In6P5Sb (Cm)

The starting structure is that of InP (F-43m), with 1/6 of the P replaced by Sb in one ordered arrangement.

The geometry is from PBEsol (420 eV cutoff) under symmetry constraints. Values from the machine-learned potential PET-OMAD-S follow a separate relaxation.

Computing times, on virtual CPUs of a shared Intel Xeon (Granite Rapids) server
Method | k-points | One run
PBEsol | 7×3×3 | 3.5 min on 1 CPU
PET-OMAD-S | n/a | under 1 s on 1 CPU
One run is the wall time to compute the 12-atom cell from scratch, at fixed geometry with those k-points, plus any analysis of its bands, orbitals and charges, which differs between methods.

The formation energy's elemental references include orthorhombic P.

The crystal is monoclinic (Cm). Its primitive cell in POSCAR format:
In6P5Sb
1.0
-0.0004 4.2253 -0.0003
1.9474 -0.0007 -8.2535
-9.2183 -2.1138 0.0054
P In Sb
5 6 1
Direct
0.2491 0.867 0.4982
0.5884 0.0382 0.1767
0.2454 0.3809 0.4907
0.5844 0.5479 0.1688
0.9168 0.709 0.8337
0.0069 0.9872 0.0137
0.3196 0.1619 0.6391
0.6637 0.3359 0.3275
0.0045 0.518 0.009
0.3348 0.6663 0.6695
0.6694 0.83 0.3388
0.9171 0.2076 0.8342

Property | PBEsol | PET-OMAD-S
Formation energy (eV/atom) | −0.160 | −0.160
Volume per atom (Å³) | 26.79 | 26.75
Bulk modulus (GPa) | n/a | 59

It has no band gap in PBEsol.

The measured band gap is 1.03 eV at 10 K (quoted by Talwar et al., 2023; on samples of about this composition whose sites are disordered), while PBEsol gives 0.00 eV.

At 0 K, PET-OMAD-S finds no imaginary vibration in a supercell of 24 atoms.